Relaxed structures: Cd3SeTe2

The amount of Sb in Cd3SeTe2 was varied, by putting it in place of one Te atom in cells of 30 and 12 atoms. In each cell the atoms and the lattice relaxed.

Sb substituting for Te in Cd3SeTe2 (Imm2), 10% Sb, relaxed in PBEsol (VASP):
30
Lattice="6.7074 6.7467 3.1832 -6.7051 6.7472 -3.1892 -8.9393 -0.0043 6.3671" pbc="T T T"
Te -4.47 4.508 -1.57
Te -4.447 8.97 -1.571
Cd -4.484 6.743 0.134
Cd 0.023 6.741 0.126
Cd -8.96 6.761 0.105
Te -2.223 2.249 1.599
Se -11.178 6.726 1.579
Se -2.226 6.745 1.554
Se -6.729 6.757 1.562
Se 2.243 6.758 1.591
Te -2.23 11.263 1.599
Cd -11.171 4.585 3.114
Cd -6.634 4.62 3.126
Cd -2.304 4.62 3.133
Cd 2.236 4.602 3.106
Cd -11.169 8.934 3.051
Cd -6.703 8.9 3.111
Cd -2.254 8.884 3.099
Cd 2.222 8.89 3.142
Te -8.923 4.51 4.782
Sb -4.474 4.506 4.799
Te -0.011 4.514 4.775
Te -8.946 8.962 4.785
Te -4.471 8.963 4.8
Te -0.026 8.982 4.795
Cd -8.911 2.152 6.304
Cd -8.928 11.338 6.279
Cd -4.457 6.671 6.471
Cd 0.004 6.739 6.49
Se -2.222 6.753 7.957

Sb substituting for Te in Cd3SeTe2 (Imm2), 25% Sb, relaxed in PBEsol (VASP):
12
Lattice="-4.3514 0.0091 -6.4768 -4.3728 0.0002 6.4913 2.1685 6.7632 3.2337" pbc="T T T"
Cd -6.547 0.013 -3.107
Se -4.356 0.037 -1.607
Te -4.368 4.538 -1.596
Cd -4.374 2.174 -0.051
Cd -0.013 6.712 0.084
Te -6.563 2.235 1.685
Te -2.159 2.233 1.654
Cd -2.257 4.628 3.128
Cd -6.496 4.619 3.162
Sb -4.361 4.517 4.928
Cd -4.361 2.181 6.355
Se -2.209 6.755 8.112
